Trigonal RbAuC2N2 from first principles

This crystal was built from KAuC2N2 (R-3) by replacing K by Rb.

VASP relaxed the cell in PBE, with PBE PAW potentials (C, N, Rb_sv, Au), a 520 eV cutoff, Gaussian smearing of 0.02 eV. That geometry also served for the hybrid PBE0@PBE (GPAW). A copy was also relaxed with the machine-learned potential SevenNet-0.

Computing times, on virtual CPUs of a shared server
Method | k-points | One run
PBE (VASP) | 4×4×4 | not given
PBE0@PBE (GPAW) | 2×2×2 | 6.2 min on 6 CPUs
SevenNet-0 | n/a | under 1 s on 1 CPU
One run is the wall time to compute the 18-atom cell from scratch, at fixed geometry with those k-points, plus any analysis of its bands, orbitals and charges, which differs between methods.

The formation energy's elemental references include diamond-cubic C.

The crystal is trigonal (R-3). Its primitive cell in POSCAR format:
RbAuC2N2
1.0
4.0077 6.9415 0
8.0154 0 0
-4.0077 -2.3138 -8.8226
C N Rb Au
6 6 3 3
Direct
0.8326 0.4392 0.2931
0.4392 0.0213 0.2931
0.0213 0.8326 0.2931
0.1674 0.5608 0.7069
0.5608 0.9787 0.7069
0.9787 0.1674 0.7069
0.7354 0.4015 0.1693
0.4015 0.0324 0.1693
0.0324 0.7354 0.1693
0.2646 0.5985 0.8307
0.5985 0.9676 0.8307
0.9676 0.2646 0.8307
0 0 0
0.3455 0.3455 0.0366
0.6545 0.6545 0.9634
0 0 0.5
0 0.5 0.5
0.5 0 0.5

Rb has 6 N at 3.05 to 3.11 Å.

At 0 K, SevenNet-0 finds it unstable, with imaginary vibration at the zone centre (down to 46i cm⁻¹).

Property | Method and value
Band gap (eV) | PBE gives 3.37, PBE0@PBE gives 5.07
Formation energy (eV/atom) | PBE gives −0.155, SevenNet-0 gives −0.171
Volume per atom (Å³) | PBE gives 27.27, SevenNet-0 gives 27.59
Bulk modulus (GPa) | SevenNet-0 gives 8
Harmonic-mean electron mass (m_e) | PBE gives 0.752

In PBE the gap is direct; the valence edge is mainly Au d and Au s; the conduction edge is mainly N p and Au p.